Crystal record: Sc5Mn2B7 (Cmmm)

The starting structure is that of Sc5Re2C7 (Cmmm), with Re replaced by Mn, and C replaced by B.

Method
VASP relaxed the atoms and the lattice in PBE, with PBE PAW potentials (B, Sc_sv, Mn_pv), a 520 eV cutoff, Gaussian smearing of 0.1 eV and 8×4×2 k-points along the computed cell's own vectors. The spins are collinear and spin–orbit coupling is left out, so no moment has an orbital part. An atom's moment is the part within a sphere round it, so the atoms' moments needn't add up to the cell's. In a test, such moments on V to Ni lay typically 0.2 to 0.4 μB from measured ordered moments. In a test, a search of spin orders like the one below ended with antiparallel spins for three in four known antiferromagnets, and with parallel ones for seven in eight ferromagnets.

Computing times, on virtual CPUs of a shared server
Method | k-points | Work | Runs | Total CPU time
PBE (VASP) | 8×4×2 | 1 cell of 28 atoms, relaxed | 11 | 13 h
A total includes any relaxation, mostly from another method's geometry, and further runs for band edges, spin states, other properties or references, whose cells and meshes can differ.

A machine-learned potential finds that the relaxed structure, once disturbed, distorts and gains about 30 meV per atom or more. The PBE formation energy is against the pure elements, each relaxed by the same method, and has no fitted corrections. In a test on known compounds, such values lay typically 0.05 eV per atom from measured enthalpies, and over 0.18 in one case of ten. It doesn't show whether the crystal is stable against other compounds.

Results
Property | Method and value
Net spin moment of the 28-atom cell | PBE gives 0.00 μB
Formation energy | PBE gives −0.138 eV/atom
Volume | PBE gives 13.03 Å³ per atom

In PBE the state given has antiparallel spins that cancel, and no gap or one of under 0.1 eV. Its spins started with sizes of 4 μB on Mn. The cell was doubled to hold this order. The crystal was first relaxed from a start with parallel spins, and two other patterns of signs were then tried at that geometry. The lower lay 2 meV per atom of Mn below the first state, so it was relaxed in its turn and is the one given. The first had parallel spins, with a net moment of 1.27 μB for this cell. So small a difference leaves the true order open. The relaxation kept the symmetry of the atoms and their starting spins. Any distortions of under 0.02 Å were then averaged out.

Structure
The crystal is orthorhombic (Cmmm). Its 28-atom cell in extended XYZ format, in Å:
28
Lattice="0 0 -3.2662 -7.8849 0 0 0 14.1719 0" pbc="T T T"
B 0 0 0
B -5.914 3.543 0
B -5.914 10.629 0
B -6.309 0 0
B -1.576 0 0
B -3.942 12.207 -1.633
B -3.942 1.965 -1.633
B -3.942 7.086 0
B -1.971 10.629 0
B -1.971 3.543 0
B -2.367 7.086 0
B -5.518 7.086 0
B 0 5.121 -1.633
B 0 9.051 -1.633
Sc -6.319 1.766 -1.633
Sc -6.319 12.406 -1.633
Sc -3.942 0 0
Sc -1.565 12.406 -1.633
Sc -1.565 1.766 -1.633
Sc -2.377 8.852 -1.633
Sc -2.377 5.32 -1.633
Sc 0 7.086 0
Sc -5.508 5.32 -1.633
Sc -5.508 8.852 -1.633
Mn -3.942 11.126 0
Mn -3.942 3.046 0
Mn 0 4.04 0
Mn 0 10.132 0

Spin moments in μB, in the same order of atoms:
PBE: 0.00 0.04 −0.04 0.00 0.00 −0.05 0.05 0.00 −0.04 0.04 0.00 0.00 0.05 −0.05 0.04 −0.04 0.00 −0.04 0.04 −0.04 0.04 0.00 0.04 −0.04 0.64 −0.64 −0.64 0.64